Trigonal TaSnSSe3 from first principles

TaSnSSe3 was modelled from TaWSSe3 (P3m1; itself made from WSe2 by substitution) by replacing W by Sn.

Structure relaxed by r2SCAN+D3(BJ) in our DFT code. Also run on that structure: RPA@r2SCAN (VASP). Relaxed separately: the hybrid HSE06+D3(BJ) (our DFT code) and rVV10 (our DFT code).

Computing times, on virtual CPUs of a shared AMD EPYC server
Method | k-points | One run
r2SCAN+D3(BJ) (our DFT code) | 13×13×3 | 82 s on 1 CPU
r2SCAN+D3(BJ) (VASP) | 13×13×3 | not given
rVV10 (our DFT code) | 13×13×3 | 51 s on 1 CPU
r2SCAN+SOC (our DFT code) | 13×13×3 | 2.2 min on 1 CPU
v2-sregTM (VASP) | 13×13×3 | not given
HSE12s (our DFT code) | 11×11×3 | 1.7 min on 6 CPUs
HSE06+D3(BJ) (our DFT code) | 11×11×3 | 52 s on 6 CPUs
RPA@r2SCAN (VASP) | n/a | not given
One run is the wall time to compute the 6-atom cell from scratch, at fixed geometry with those k-points, plus any analysis of its bands, orbitals and charges, which differs between methods. The RPA's time for a cell covers about twenty starts of its program, on the primitive cell and several k-meshes, which count as one run.

The formation energy's elemental references include the S8 molecule. The RPA's numerical error is about 5 meV per atom in a crystal with a clear gap and 15 in one without, or at times three times that, so it doesn't resolve smaller differences. HSE06+D3(BJ) (our DFT code): In tests on layered crystals, this functional made a layer's own lattice about 1% too small, and put the layers about 3% too close. HSE06+D3(BJ) tends to make a metal's bands too wide and its moments too large, so a GGA is often nearer to measurement. The density of states is a broadened average over interpolated bands, and can be 20% or more from the value at the Fermi level itself.

The crystal is trigonal (P3m1). Its primitive cell in extended XYZ format, in Å:
6
Lattice="3.5513 0 0 -1.7757 3.0755 0 0 0 12.6171" pbc="T T T"
S 0 0 1.586
Se 1.776 1.025 11.259
Se 0 0 4.689
Se 1.776 1.025 7.773
Ta 1.776 1.025 3.028
Sn 0 0 9.516

At 0 K, r2SCAN+D3(BJ) finds it unstable, with imaginary vibration at the zone centre (down to 35i cm⁻¹).

Property | r2SCAN+D3(BJ) | HSE06+D3(BJ) | rVV10 | RPA@r2SCAN
Formation energy (eV/atom) | −0.560 | −0.559 | −0.429 | −0.544
Volume per atom (Å³) | 22.97 | 21.48 | 23.73 | n/a
Density of states at E_F (states/eV per atom) | 0.52 | 0.41 | 0.61 | n/a
Highest phonon at Γ (cm⁻¹) | 340 | n/a | 314 | n/a

It has no band gap in r2SCAN+D3(BJ), and the states at the Fermi level are mainly Ta d and Se p. It has none in HSE12s or HSE06+D3(BJ) either.